Relaxed structures: AgCu3InBi

In AgCu3InBi, every Ag atom was replaced by Pd or Au. Each began in the structure of AgCu3InBi, and the atoms and the lattice relaxed within its symmetry.

AgCu3InBi (P-6m2), unstable to distortion according to a learned potential, relaxed in r2SCAN (VASP):
{"group": "P-6m2", "cell": {"a": 4.624, "c": 5.867}, "sites": [["Ag", "1b", 0, 0, 0.5], ["Bi", "1a", 0, 0, 0], ["Cu", "1c", "1/3", "2/3", 0], ["Cu", "2i", "2/3", "1/3", 0.2874], ["In", "1d", "1/3", "2/3", 0.5]]}

AgCu3InBi (P-6m2), unstable to distortion according to a learned potential, relaxed in PBE (VASP):
{"group": "P-6m2", "cell": {"a": 4.686, "c": 5.89}, "sites": [["Ag", "1b", 0, 0, 0.5], ["Bi", "1a", 0, 0, 0], ["Cu", "1c", "1/3", "2/3", 0], ["Cu", "2i", "2/3", "1/3", 0.282], ["In", "1d", "1/3", "2/3", 0.5]]}

PdCu3InBi (P-6m2), unstable to distortion according to a learned potential, relaxed in PBE (VASP):
{"group": "P-6m2", "cell": {"a": 4.64, "c": 5.672}, "sites": [["Bi", "1a", 0, 0, 0], ["Cu", "1c", "1/3", "2/3", 0], ["Cu", "2i", "2/3", "1/3", 0.2727], ["In", "1d", "1/3", "2/3", 0.5], ["Pd", "1b", 0, 0, 0.5]]}

AuCu3InBi (P-6m2), unstable to distortion according to a learned potential, relaxed in PBE (VASP):
{"group": "P-6m2", "cell": {"a": 4.661, "c": 5.995}, "sites": [["Au", "1b", 0, 0, 0.5], ["Bi", "1a", 0, 0, 0], ["Cu", "1c", "1/3", "2/3", 0], ["Cu", "2i", "2/3", "1/3", 0.2839], ["In", "1d", "1/3", "2/3", 0.5]]}
